Crystal record: TaSi2C2Sn (P3m1)

TaSi2C2Sn was derived from GeSi2C2Sn (P3m1; itself made from SiC by substitution) by replacing Ge by Ti, then replacing Ti by Ta.

How was it computed?
The geometry is from PBEsol (GPAW, 550 eV cutoff) under symmetry constraints. Values from the machine-learned potential PET-OMat-S follow a separate relaxation.

Computing times, on virtual CPUs of a shared server
Method | k-points | One run
PBEsol (GPAW) | 13×13×4 | 2.8 min on 2 CPUs
TPSS (VASP) | 13×13×4 | not given
PET-OMat-S | n/a | under 1 s on 1 CPU
One run is the wall time to compute the 6-atom cell from scratch, at fixed geometry with those k-points, plus any analysis of its bands, orbitals and charges, which differs between methods.

A machine-learned potential finds that this structure, once disturbed, distorts and gains at least 113 meV per atom. The density of states is a broadened average over interpolated bands, and can be 20% or more from the value at the Fermi level itself. The formation energy's elemental references include diamond-cubic C.

Where are the atoms?
data_TaSi2C2Sn
_symmetry_space_group_name_H-M 'P3m1'
_symmetry_Int_Tables_number 156
_cell_length_a 3.079
_cell_length_b 3.079
_cell_length_c 10.34
_cell_angle_alpha 90
_cell_angle_beta 90
_cell_angle_gamma 120
loop_
_atom_site_label
_atom_site_fract_x
_atom_site_fract_y
_atom_site_fract_z
C1 0 0 0.9558
C2 0.6667 0.3333 0.7143
Si1 0 0 0.7752
Si2 0.3333 0.6667 0.0221
Ta1 0.3333 0.6667 0.2786
Sn1 0.6667 0.3333 0.504

What does the calculation predict?
Method | Formation energy (eV/atom) | Volume per atom (Å³) | Bulk modulus (GPa) | Density of states at E_F (states/eV per atom)
PBEsol | 0.212 | 14.15 | n/a | 0.53
PET-OMat-S | 0.181 | 14.43 | 159 | n/a

It has no band gap in PBEsol, and the states at the Fermi level are mainly Ta d.

What is known of its stability?
At 0 K, PET-OMat-S finds no imaginary vibration in a supercell of 24 atoms. In PBEsol it is unstable against its elements.